Crystal record: Cs2RuCl2Br4 (I4/mmm)

The starting structure is a calculated one from the Alexandria database (agm004565061).

How was it computed?
VASP relaxed the cell in r2SCAN, with PBE PAW potentials (Cl, Br, Ru_pv, Cs_sv), a 450 eV cutoff, Gaussian smearing of 0.1 eV. That geometry also served for the hybrid HSE06 (VASP). A copy was also relaxed with PBEsol (VASP).

Computing times, on virtual CPUs of a shared Intel Xeon server
Method | k-points | One run
r2SCAN (VASP) | 6×6×6 | not given
r2SCAN (GPAW) | 6×6×6 | 7.5 min on 8 CPUs
PBEsol (VASP) | 6×6×6 | not given
v2-sregTM (VASP) | 6×6×6 | not given
LAK (VASP) | 6×6×6 | not given
HSE06 (VASP) | 3×3×3 | not given
PBEsol+DMFT (w2dynamics) | 6×6×6 | not given
One run is the wall time to compute the 9-atom cell from scratch, at fixed geometry with those k-points, plus any analysis of its bands, orbitals and charges, which differs between methods. DMFT's k-points and times are for primitive cells, which can have fewer atoms, and one run covers its bands and all the iterations of its loop.

The formation energy's elemental references include the Br2 molecule. The density of states is a broadened average over interpolated bands, and can be 20% or more from the value at the Fermi level itself. Bulk Cs2RuCl2Br4 was computed with parallel spins. At its relaxed geometry under PBEsol, one antiparallel start ends about 35 meV per magnetic atom higher, and no other order was tried.

Where are the atoms?
data_Cs2RuCl2Br4
_symmetry_space_group_name_H-M 'I4/mmm'
_symmetry_Int_Tables_number 139
_cell_length_a 7.611
_cell_length_b 7.611
_cell_length_c 10.459
_cell_angle_alpha 90
_cell_angle_beta 90
_cell_angle_gamma 90
loop_
_atom_site_label
_atom_site_fract_x
_atom_site_fract_y
_atom_site_fract_z
Cl1 0 0 0.2213
Br1 0.2341 0.2341 0
Ru1 0 0 0
Cs1 0 0.5 0.25

What is known of its stability?
At 0 K, the machine-learned potential SevenNet-0 finds no imaginary vibration in a supercell of 72 atoms.

What does the calculation predict?
Band gap (eV): r2SCAN gives 0.23, HSE06 gives 1.58, PBEsol gives 0.00
Formation energy (eV/atom): r2SCAN gives −1.404, PBEsol gives −1.211
Spin moment per atom (μB): r2SCAN gives 0.22, HSE06 gives 0.22, PBEsol gives 0.22
Volume per atom (Å³): r2SCAN gives 33.66, PBEsol gives 31.33
Density of states at E_F (states/eV per atom): PBEsol gives 0.70

The r2SCAN gap is so narrow that the bands may be crossed or inverted. Dynamical mean-field theory (PBEsol+DMFT in w2dynamics; U = 4.8 eV and J = 0.62 eV on Ru d; a static U of 3 eV on Br p and 4 eV on Cl p) describes the paramagnet at 600 K. Such results depend on U and J, and a gap is typically 0.6 eV off. The paramagnet is an insulator, whose states are 71% Ru d just below the gap and 79% just above. It has a gap of about 0.4 eV and unscreened d moments of up to 1.8 μB.